Relaxed structures: LaYSc2O6

Biaxial strain was applied to LaYSc2O6 in the (001) plane. Positive strain is tensile. Indices refer to the conventional cell of the ordered crystal (Cm). The atoms and the rest of the lattice relaxed, so that the only stress is the imposed one.

LaYSc2O6 (Cm), -1% biaxial strain in the (001) plane, relaxed in LDA (VASP):
{"group": "Cm", "cell": {"a": 13.062, "b": 3.388, "c": 6.399, "beta": 117.45}, "sites": [["La", "2a", 0.1068, 0, 0.4466], ["O", "2a", 0.0072, 0.5, 0.5766], ["O", "2a", 0.1773, 0.5, 0.3011], ["O", "2a", 0.1876, 0, 0.8885], ["O", "2a", 0.31, 0, 0.6587], ["O", "2a", 0.3774, 0.5, 0.1917], ["O", "2a", 0.4964, 0.5, 0.9537], ["Sc", "2a", 0.1057, 0.5, 0.9443], ["Sc", "2a", 0.3585, 0, 0.0018], ["Y", "2a", 0.373, 0.5, 0.5371]]}

LaYSc2O6 (Cm), +1% biaxial strain in the (001) plane, relaxed in LDA (VASP):
{"group": "Cm", "cell": {"a": 13.316, "b": 3.456, "c": 6.285, "beta": 118.12}, "sites": [["La", "2a", 0.1065, 0, 0.7749], ["O", "2a", 0.0034, 0, 0.0466], ["O", "2a", 0.0057, 0.5, 0.4439], ["O", "2a", 0.1794, 0.5, 0.0521], ["O", "2a", 0.1857, 0, 0.4859], ["O", "2a", 0.3127, 0, 0.9631], ["O", "2a", 0.3731, 0.5, 0.5596], ["Sc", "2a", 0.1058, 0.5, 0.2698], ["Sc", "2a", 0.3529, 0, 0.6987], ["Y", "2a", 0.3748, 0.5, 0.2054]]}

LaYSc2O6 (Cm), +2% biaxial strain in the (001) plane, relaxed in LDA (VASP):
{"group": "Cm", "cell": {"a": 13.269, "b": 3.491, "c": 6.235, "beta": 117.04}, "sites": [["La", "2a", 0.3936, 0.5, 0.2218], ["O", "2a", 0.1288, 0, 0.4419], ["O", "2a", 0.1857, 0.5, 0.0362], ["O", "2a", 0.3151, 0.5, 0.5145], ["O", "2a", 0.3201, 0, 0.9493], ["O", "2a", 0.4935, 0.5, 0.9487], ["O", "2a", 0.4951, 0, 0.5532], ["Sc", "2a", 0.1495, 0.5, 0.3093], ["Sc", "2a", 0.394, 0, 0.7286], ["Y", "2a", 0.1246, 0, 0.7966]]}

LaYSc2O6 (Cm), +2% biaxial strain in the (001) plane, other dimensions held, relaxed in LDA (VASP):
{"group": "Cm", "cell": {"a": 13.45, "b": 3.491, "c": 6.369, "beta": 118.22}, "sites": [["La", "2a", 0.3926, 0.5, 0.2245], ["O", "2a", 0.1252, 0, 0.4375], ["O", "2a", 0.1863, 0.5, 0.0369], ["O", "2a", 0.3145, 0.5, 0.5131], ["O", "2a", 0.3218, 0, 0.9502], ["O", "2a", 0.494, 0, 0.558], ["O", "2a", 0.4949, 0.5, 0.9458], ["Sc", "2a", 0.1499, 0.5, 0.3058], ["Sc", "2a", 0.3961, 0, 0.7335], ["Y", "2a", 0.1246, 0, 0.7946]]}
